Relaxed structures: La8Al2Ge

Films of La8Al2Ge with (001) faces were cut to different thicknesses. Each has the bulk's composition, and bare surfaces. Indices refer to the conventional cell of the ordered crystal (C2/m). The in-plane lattice was held at the bulk's, and all atoms relaxed.

La8Al2Ge (C2/m), relaxed in PBEsol:
{"group": "C2/m", "cell": {"a": 18.523, "b": 5.225, "c": 7.057, "beta": 108.44}, "sites": [["Al", "4i", 0.1728, 0.5, 0.7106], ["Ge", "2a", 0, 0, 0], ["La", "4i", 0.0006, 0.5, 0.7629], ["La", "4i", 0.0912, 0, 0.4564], ["La", "4i", 0.1571, 0, 0.9576], ["La", "4i", 0.2098, 0.5, 0.2911]]}

The (001) surface of La8Al2Ge (C2/m), 6.7 Å film, relaxed in r2SCAN:
11
Lattice="5.3697 0 0 -2.6848 9.5862 0 0 0 19.1145" pbc="T T F"
La 2.685 5.607 6.972
Al 2.685 2.48 7.834
La 0 7.987 8.13
La 0 0.723 8.21
La 0 3.945 8.425
Ge 2.685 7.264 9.557
La 2.685 0.996 10.689
La 2.685 4.218 10.904
La 0 6.54 10.984
Al 0 2.462 11.281
La 2.685 8.921 12.143

The (001) surface of La8Al2Ge (C2/m), 6.7 Å film, relaxed in PBEsol:
11
Lattice="5.2246 0 0 -2.6123 9.2607 0 0 0 19.1145" pbc="T T F"
La 2.612 5.435 7.01
La 0 0.736 7.895
La 0 7.913 8.05
Al 2.612 2.517 8.182
La 0 4.325 8.563
Ge 2.612 7.017 9.557
La 2.612 0.449 10.552
Al 0 2.257 10.933
La 0 6.121 11.064
La 2.612 4.037 11.22
La 2.612 8.6 12.105

The (001) surface of La8Al2Ge (C2/m), 13.4 Å film, relaxed in r2SCAN:
22
Lattice="5.3697 0 0 -2.6848 9.5862 0 0 0 25.8147" pbc="T T F"
La 2.685 5.282 6.724
La 0 8.148 7.863
Al 2.685 2.187 7.997
La 0 3.924 8.355
Ge 2.685 7.143 9.152
La 0 0.843 9.295
La 2.685 4.311 10.497
La 0 6.796 11.163
La 2.685 1.224 11.303
Al 0 3.243 11.801
La 2.685 8.07 12.191
La 2.685 4.135 13.624
Al 0 8.962 14.014
La 0 1.395 14.512
La 0 5.409 14.652
La 2.685 7.894 15.318
La 2.685 1.776 16.519
Ge 2.685 5.062 16.663
La 0 8.281 17.46
Al 0 0.432 17.818
La 0 4.057 17.951
La 2.685 6.923 19.091

The (001) surface of La8Al2Ge (C2/m), 13.4 Å film, relaxed in PBEsol:
22
Lattice="5.2246 0 0 -2.6123 9.2607 0 0 0 25.8147" pbc="T T F"
La 2.612 5.141 6.743
La 0 7.928 7.854
Al 2.612 2.158 8.017
La 0 3.972 8.352
Ge 2.612 6.884 9.2
La 0 0.836 9.361
La 2.612 4.146 10.552
La 2.612 1.15 11.243
La 0 6.565 11.204
Al 0 3.09 11.847
La 2.612 7.833 12.205
La 2.612 3.958 13.61
Al 0 8.701 13.967
La 0 1.38 14.571
La 0 5.225 14.61
La 2.612 7.645 15.263
La 2.612 1.694 16.454
Ge 2.612 4.906 16.614
La 0 7.819 17.463
Al 0 0.372 17.798
La 0 3.863 17.961
La 2.612 6.649 19.072

The (001) surface of La8Al2Ge (C2/m), 20.1 Å film, relaxed in r2SCAN:
33
Lattice="5.3697 0 0 -2.6848 9.5862 0 0 0 32.515" pbc="T T F"
La 2.685 5.388 7.002
La 0 3.589 7.26
Al 2.685 2.049 7.923
La 0 8.39 7.871
Ge 2.685 7.434 9.204
La 0 1.052 9.495
La 0 6.057 10.154
La 2.685 4.096 10.294
La 2.685 0.775 11.587
Al 0 3.088 11.879
La 2.685 7.807 12.354
La 2.685 4.053 13.376
La 0 5.54 14.406
Al 0 8.852 14.433
La 0 1.327 14.569
La 2.685 7.96 15.934
Ge 2.685 4.941 16.257
La 2.685 1.922 16.581
La 0 8.556 17.946
Al 0 1.031 18.082
La 0 4.342 18.109
La 2.685 5.829 19.139
La 2.685 2.075 20.161
Al 0 6.794 20.636
La 2.685 9.107 20.928
La 2.685 5.787 22.221
La 0 3.826 22.36
La 0 8.83 23.02
Ge 2.685 2.449 23.311
La 0 1.492 24.644
Al 2.685 7.833 24.592
La 0 6.293 25.255
La 2.685 4.494 25.513

The (001) surface of La8Al2Ge (C2/m), 20.1 Å film, relaxed in PBEsol:
33
Lattice="5.2246 0 0 -2.6123 9.2607 0 0 0 32.515" pbc="T T F"
La 2.612 5.656 7.153
La 0 3.921 7.274
Al 2.612 2.285 7.739
La 0 8.254 7.822
La 0 1.31 9.253
Ge 2.612 7.537 9.512
La 2.612 4.076 10.318
La 0 5.998 10.341
La 2.612 0.591 11.341
Al 0 2.934 11.848
La 2.612 7.478 12.582
La 2.612 3.755 13.4
La 0 5.265 14.436
Al 0 8.576 14.365
La 0 1.291 14.512
La 2.612 7.735 15.938
Ge 2.612 4.774 16.257
La 2.612 1.812 16.577
La 0 8.257 18.003
La 0 4.282 18.079
Al 0 0.971 18.15
La 2.612 5.792 19.115
La 2.612 2.069 19.933
Al 0 6.613 20.667
La 2.612 8.956 21.174
La 0 3.549 22.174
La 2.612 5.471 22.197
Ge 2.612 2.01 23.003
La 0 8.237 23.262
La 0 1.293 24.693
Al 2.612 7.262 24.776
La 0 5.626 25.241
La 2.612 3.892 25.362
